Relaxed structures: Ag4Hg3Sn2Se9

In Ag4Hg3Sn2Se9, one Hg atom in 6 (site 2 of 3) was replaced by Zn or Ga. All runs used one cell of 36 atoms, in which the atoms and the lattice relaxed.

Ag4Hg3Sn2Se9 (P1), relaxed in HSE06 (doubtful: this method may have relaxed the cell to another structure than the given one):
36
Lattice="-3.7284 -6.5052 0.0237 7.5026 -0.2321 10.6144 -3.7378 6.3517 10.4145" pbc="T T T"
Ag -0.111 -0.159 0.34
Se -2.48 -4.441 0.965
Hg -2.742 -4.129 3.867
Se -1.143 -2.123 4.012
Se 2.452 0.026 4.524
Se -1.425 2.122 4.522
Hg -1.059 -1.521 6.438
Sn -4.883 -0.132 6.964
Sn 2.601 -0.171 7.052
Ag -1.172 2.007 7.167
Ag 2.584 -4.537 7.279
Se -3.532 -2.167 7.616
Se 3.952 -2.207 7.704
Se -3.789 2.028 7.933
Se -0.033 -4.517 8.045
Se 0.249 -0.102 8.079
Ag -0.027 3.752 10.161
Ag 3.729 -2.792 10.273
Sn -3.824 1.901 10.567
Sn 3.66 1.862 10.655
Ag -0.093 -0.351 10.866
Se -2.709 -0.303 11.202
Se -2.491 3.958 11.151
Se 1.265 -2.586 11.263
Se 4.776 -0.343 11.29
Se 1.267 1.871 11.468
Hg -2.463 -0.069 13.807
Ag -2.22 4.084 13.799
Ag 1.536 -2.461 13.91
Hg 5.022 -0.109 13.895
Hg 1.005 2.183 14.37
Se 2.604 4.19 14.514
Se -1.407 1.929 15.048
Se 2.471 -0.167 15.051
Hg 2.687 4.792 16.941
Se 0.267 -0.295 18.606

Ag4Hg3Sn2Se9 (P1), relaxed in CAM-B3LYP+SOC (doubtful: this method may have relaxed the cell to another structure than the given one):
36
Lattice="-3.7274 -6.5371 0.004 7.5047 -0.2029 10.6814 -3.7959 6.4491 10.5394" pbc="T T T"
Ag -0.065 -0.138 0.183
Se -2.428 -4.494 0.966
Hg -2.593 -4.261 3.867
Se -1.144 -2.125 4.169
Se -1.329 2.203 4.45
Se 2.565 0.033 4.557
Hg -1.335 -1.591 6.628
Sn -4.998 -0.07 7.012
Sn 2.516 -0.127 7.081
Ag -1.291 2.11 7.09
Ag 2.496 -4.485 7.163
Se -3.7 -2.105 7.788
Se 3.814 -2.162 7.857
Se 0.154 -0.03 8.029
Se -3.875 2.05 8.018
Se -0.089 -4.544 8.091
Ag 3.734 -2.707 10.55
Ag -0.053 3.888 10.477
Sn 3.656 1.899 10.728
Sn -3.858 1.957 10.659
Ag -0.075 -0.283 10.795
Se 1.198 -2.56 11.326
Se -2.692 -0.205 11.328
Se -2.589 4.035 11.253
Se 4.822 -0.263 11.397
Se 1.29 1.897 11.574
Hg -2.291 -0.016 13.911
Ag -2.345 4.219 13.941
Ag 1.442 -2.376 14.014
Hg 5.223 -0.074 13.98
Hg 1.125 2.131 14.476
Se 2.574 4.266 14.778
Se -1.339 2.057 15.062
Se 2.555 -0.113 15.169
Hg 2.383 4.801 17.236
Se 0.145 -0.175 18.641

Zn substituting for Hg (site 2 of 3) in Ag4Hg3Sn2Se9 (P1), 1 in 6, relaxed in PBEsol:
36
Lattice="-3.6976 -6.3998 -0.025 7.2616 -0.0468 10.4154 -3.737 6.3443 10.4139" pbc="T T T"
Ag 0.008 0.028 0.115
Se -2.498 -4.229 0.895
Hg -2.559 -4.183 3.636
Hg -2.359 0.049 3.57
Se 2.432 -0.065 4.284
Se -1.136 -2.133 4.375
Se -1.311 2.231 4.42
Zn -1.301 -2.09 6.762
Sn 2.317 -0.093 6.849
Sn -4.916 -0.084 6.868
Ag 2.375 -4.327 6.984
Ag -1.258 2.073 6.994
Se -3.598 -2.163 7.662
Se -0.106 -0.155 7.724
Se -0.193 -4.262 7.757
Se 3.602 -2.119 7.766
Se -3.761 2.113 7.819
Ag -3.724 -2.258 10.249
Ag -0.182 0.007 10.331
Ag 3.59 -2.169 10.375
Sn -3.807 2.079 10.502
Sn 3.542 2.077 10.506
Se 1.081 -2.167 11.024
Se -2.491 4.174 11.106
Se -2.619 -0.086 11.19
Se 4.788 -0.044 11.254
Se 1.1 2.041 11.27
Ag 1.311 -2.213 13.557
Ag -2.543 4.21 13.656
Hg -2.382 0.028 13.868
Hg 0.982 2.231 14.013
Se 2.564 4.218 14.543
Se 2.289 -0.066 14.709
Se -1.434 2.203 14.829
Hg 2.267 4.469 17.076
Se -0.032 -0.051 18.284

Zn substituting for Hg (site 2 of 3) in Ag4Hg3Sn2Se9 (P1), 1 in 6, relaxed in r2SCAN:
36
Lattice="-3.7385 -6.4713 -0.0157 7.343 -0.0633 10.4944 -3.7809 6.4012 10.4846" pbc="T T T"
Ag -0.034 -0.029 0.226
Se -2.506 -4.316 0.927
Hg -2.336 0.045 3.587
Hg -2.623 -4.21 3.728
Se 2.503 -0.011 4.347
Se -1.14 -2.159 4.405
Se -1.35 2.267 4.445
Zn -1.306 -2.072 6.794
Sn -4.944 -0.078 6.933
Sn 2.351 -0.093 6.893
Ag 2.426 -4.395 7.102
Ag -1.278 2.092 7.067
Se -3.612 -2.15 7.689
Se -0.242 -4.339 7.846
Se 3.69 -2.089 7.761
Se -0.061 -0.173 7.769
Se -3.842 2.116 7.894
Ag -0.068 4.026 10.316
Ag 3.605 -2.301 10.415
Ag -0.224 -0.039 10.44
Sn -3.888 2.045 10.56
Sn 3.547 2.041 10.583
Se 1.052 -2.285 11.065
Se -2.731 -0.142 11.215
Se -2.561 4.112 11.175
Se 4.763 -0.086 11.329
Se 1.139 1.989 11.403
Ag 1.402 -2.191 13.632
Hg -2.335 0.033 13.848
Ag -2.518 4.283 13.771
Hg 0.941 2.317 14.214
Se 2.61 4.265 14.604
Se 2.34 -0.017 14.873
Se -1.486 2.185 14.969
Hg 2.312 4.698 17.11
Se 0.042 -0.084 18.471

Zn substituting for Hg (site 2 of 3) in Ag4Hg3Sn2Se9 (P1), 1 in 6, relaxed in HSE06 (doubtful: this method may have relaxed the cell to another structure than the given one):
36
Lattice="-3.6966 -6.4948 0.0359 7.3996 -0.2279 10.5572 -3.7729 6.3606 10.421" pbc="T T T"
Ag -0.046 -0.126 0.395
Se -2.431 -4.389 1.022
Hg -2.557 -4.321 3.956
Se -1.193 -2.11 4.322
Se -1.353 2.181 4.417
Se 2.611 -0.018 4.461
Zn -1.373 -1.699 6.636
Sn -4.915 -0.093 6.93
Sn 2.452 -0.212 6.981
Ag -1.264 1.968 7.024
Ag 2.458 -4.658 7.188
Se -3.571 -2.15 7.64
Se 3.784 -2.251 7.694
Se 0.062 -0.209 7.883
Se -3.826 2.062 7.914
Se -0.147 -4.552 8.01
Ag -0.053 3.723 10.178
Ag 3.701 -2.685 10.325
Ag -0.127 -0.286 10.633
Sn 3.607 1.843 10.628
Sn -3.851 1.948 10.556
Se -2.731 -0.287 11.104
Se 1.179 -2.534 11.163
Se -2.502 3.974 11.179
Se 4.753 -0.318 11.333
Se 1.221 1.85 11.457
Hg -2.154 -0.053 13.607
Ag 1.634 -2.377 13.764
Ag -2.462 4.225 13.838
Hg 4.899 -0.168 14.018
Hg 0.842 2.511 14.313
Se -1.023 -2.274 14.585
Se 2.322 -0.059 14.984
Se -1.504 2.002 14.977
Hg 2.398 4.757 17.018
Se 0.174 -0.302 18.591

Zn substituting for Hg (site 2 of 3) in Ag4Hg3Sn2Se9 (P1), 1 in 6, relaxed in CAM-B3LYP+SOC (doubtful: this method may have relaxed the cell to another structure than the given one):
36
Lattice="-3.6996 -6.5386 0.0267 7.4314 -0.2285 10.6171 -3.8007 6.433 10.4888" pbc="T T T"
Ag -0.026 -0.121 0.292
Se -2.399 -4.449 1.022
Hg -2.527 -4.341 3.983
Se -1.194 -2.12 4.368
Se -1.32 2.211 4.415
Se 2.604 -0.003 4.523
Zn -1.418 -1.653 6.658
Sn 2.447 -0.202 7.033
Sn -4.949 -0.069 6.963
Ag -1.292 2.088 7.038
Se -3.588 -2.094 7.709
Se 3.756 -2.23 7.808
Se 0.042 -0.166 7.873
Se -3.865 2.069 7.976
Se -0.128 -4.621 8.068
Ag -0.076 3.834 10.329
Ag 3.716 -2.684 10.516
Ag -0.134 -0.338 10.615
Sn -3.863 1.978 10.616
Sn 3.635 1.842 10.683
Se 1.158 -2.575 11.245
Se -2.726 -0.223 11.225
Se -2.558 4.019 11.248
Se 4.795 -0.285 11.424
Se 1.234 1.842 11.46
Hg -2.178 0.005 13.738
Ag 1.519 -2.391 13.897
Ag -2.477 4.241 13.949
Hg 5.004 -0.152 14.1
Hg 0.976 2.393 14.224
Se -1.096 -2.239 14.704
Se -1.385 2.053 15.011
Se 2.415 -0.069 15.075
Hg 2.293 4.754 17.153
Ag -1.314 1.8 17.653
Se 0.148 -0.287 18.6

Ga substituting for Hg (site 2 of 3) in Ag4Hg3Sn2Se9 (P1), 1 in 6, relaxed in PBEsol:
36
Lattice="-3.709 -6.4265 -0.077 7.3018 0.0275 10.4735 -3.6934 6.4235 10.4727" pbc="T T T"
Ag -3.672 -6.315 -0.013
Se -2.489 -4.188 0.85
Hg -2.412 0.167 3.539
Hg -2.449 -4.344 3.57
Se 2.479 -0.192 4.172
Se -1.228 -2.122 4.412
Se -1.187 2.22 4.457
Ga -1.299 -2.088 6.81
Sn 2.377 -0.062 6.788
Sn -4.914 -0.035 6.872
Ag 2.385 -4.277 6.986
Ag -1.237 2.055 7.023
Se -3.613 -2.181 7.691
Se -0.16 -4.14 7.798
Se 3.61 -2.125 7.813
Se -0.104 -0.182 7.753
Se -3.738 2.148 7.829
Ag -3.719 -2.164 10.308
Ag 3.646 -2.006 10.41
Ag -0.086 0.088 10.367
Sn -0.088 -4.148 10.533
Sn -3.757 2.167 10.511
Se 1.171 -2.035 11.186
Se -2.552 0.003 11.168
Se -2.494 4.282 11.158
Se 4.85 0.108 11.299
Se 1.154 2.147 11.32
Ag 1.445 -2.124 13.72
Ag -2.592 4.212 13.71
Hg -2.293 0.041 13.843
Hg 0.959 2.404 14.051
Se 2.651 4.273 14.639
Se 2.319 0.076 14.776
Se -1.439 2.227 14.88
Hg 2.276 4.55 17.163
Se -0.007 0.026 18.305

Ga substituting for Hg (site 2 of 3) in Ag4Hg3Sn2Se9 (P1), 1 in 6, relaxed in r2SCAN:
36
Lattice="-3.7574 -6.5015 -0.0776 7.3604 0.0493 10.5254 -3.7375 6.4961 10.5479" pbc="T T T"
Ag -3.731 -6.448 0.082
Se -2.511 -4.255 0.848
Ag 1.026 -2.15 3.322
Hg -2.487 -4.528 3.597
Se 2.624 -0.217 4.182
Se -1.347 -2.18 4.46
Se -1.178 2.23 4.469
Ga -1.331 -2.109 6.847
Sn 2.394 -0.044 6.793
Sn -4.952 -0.044 6.933
Ag 2.424 -4.318 7.06
Ag -1.285 2.107 7.081
Se -3.646 -2.165 7.739
Se -0.108 -0.205 7.723
Se 3.674 -2.086 7.808
Se -0.216 -4.158 7.869
Se -3.833 2.146 7.895
Ag -0.11 0.182 10.362
Ag 3.611 -2.028 10.471
Ag -0.052 4.158 10.483
Sn -0.135 -4.183 10.597
Sn -3.847 2.157 10.566
Se -2.642 -0.028 11.134
Se 1.089 -2.053 11.211
Se -2.567 4.228 11.254
Se 4.837 0.147 11.355
Se 1.216 2.128 11.495
Ag 1.621 -2.077 13.746
Hg -2.147 0.041 13.737
Hg 4.895 0.234 14.104
Hg 0.828 2.685 14.329
Se 2.749 4.325 14.708
Se 2.299 0.182 14.919
Se -1.556 2.222 14.977
Hg 2.283 4.768 17.207
Se 0.039 0.02 18.449

Ga substituting for Hg (site 2 of 3) in Ag4Hg3Sn2Se9 (P1), 1 in 6, relaxed in HSE06 (doubtful: the cells may differ in a second way, such as a distortion that only some of them made, so their differences needn't come from the stated change):
36
Lattice="-3.749 -6.5274 -0.0528 7.3539 0.0029 10.5604 -3.7947 6.5189 10.5965" pbc="T T T"
Ag -0.008 0.035 0.081
Se -2.468 -4.31 0.85
Hg -2.548 -4.374 3.586
Hg -2.385 0.152 3.609
Se 2.497 -0.091 4.277
Se -1.26 -2.166 4.481
Se -1.23 2.274 4.475
Ga -1.339 -2.113 6.88
Sn 2.378 -0.078 6.87
Ag 2.392 -4.322 7.049
Sn -4.985 -0.021 6.984
Ag -1.301 2.098 7.079
Se -3.661 -2.133 7.763
Se -0.102 -0.206 7.784
Se -0.289 -4.247 7.898
Se 3.672 -2.099 7.852
Se -3.854 2.15 7.974
Ag 3.638 -2.12 10.527
Ag -0.139 0.022 10.482
Ag -0.086 4.271 10.519
Sn -0.127 -4.258 10.649
Sn -3.853 2.157 10.647
Se 1.113 -2.16 11.3
Se -2.663 0.014 11.306
Se -2.615 4.256 11.296
Se 4.812 0.111 11.421
Se 1.181 2.138 11.427
Ag 1.319 -2.14 13.914
Ag -2.63 4.289 13.931
Hg -2.402 0.05 13.993
Hg 0.938 2.373 14.173
Se 2.533 4.349 14.796
Se 2.363 0.083 14.996
Se -1.464 2.214 15.016
Hg 2.258 4.663 17.325
Se -0.016 -0.001 18.474
